Relaxed structures: In2GaP3

Biaxial strain was applied to In2GaP3 in the (0001) plane. Positive strain is tensile. Indices refer to the conventional cell of the ordered crystal (P3m1). On the cubic axes of the simpler crystal in which Ga and In aren't told apart, (0001) is of the type {111}. The atoms and the rest of the lattice relaxed, so that the only stress is the imposed one.

In2GaP3 (P3m1), +0.5% biaxial strain in the (0001) plane, relaxed in PBEsol (VASP):
{"group": "P3m1", "cell": {"a": 4.073, "c": 9.932}, "sites": [["Ga", "1b", "1/3", "2/3", 0.6664], ["In", "1a", 0, 0, 0.9934], ["In", "1c", "2/3", "1/3", 0.3394], ["P", "1a", 0, 0, 0.7369], ["P", "1b", "1/3", "2/3", 0.4296], ["P", "1c", "2/3", "1/3", 0.0843]]}

In2GaP3 (P3m1), +1% biaxial strain in the (0001) plane, relaxed in PBEsol (VASP):
{"group": "P3m1", "cell": {"a": 4.093, "c": 9.905}, "sites": [["Ga", "1b", "1/3", "2/3", 0.6666], ["In", "1a", 0, 0, 0.994], ["In", "1c", "2/3", "1/3", 0.3399], ["P", "1a", 0, 0, 0.7366], ["P", "1b", "1/3", "2/3", 0.429], ["P", "1c", "2/3", "1/3", 0.0839]]}

In2GaP3 (P3m1), +1.5% biaxial strain in the (0001) plane, relaxed in PBEsol (VASP):
{"group": "P3m1", "cell": {"a": 4.113, "c": 9.878}, "sites": [["Ga", "1b", "1/3", "2/3", 0.6668], ["In", "1a", 0, 0, 0.9945], ["In", "1c", "2/3", "1/3", 0.3403], ["P", "1a", 0, 0, 0.7364], ["P", "1b", "1/3", "2/3", 0.4285], ["P", "1c", "2/3", "1/3", 0.0835]]}

In2GaP3 (P3m1), +1.5% biaxial strain in the (0001) plane, other dimensions held, relaxed in PBEsol (VASP):
{"group": "P3m1", "cell": {"a": 4.113, "c": 9.96}, "sites": [["Ga", "1b", "1/3", "2/3", 0.6663], ["In", "1a", 0, 0, 0.9941], ["In", "1c", "2/3", "1/3", 0.3398], ["P", "1a", 0, 0, 0.7369], ["P", "1b", "1/3", "2/3", 0.4289], ["P", "1c", "2/3", "1/3", 0.0839]]}
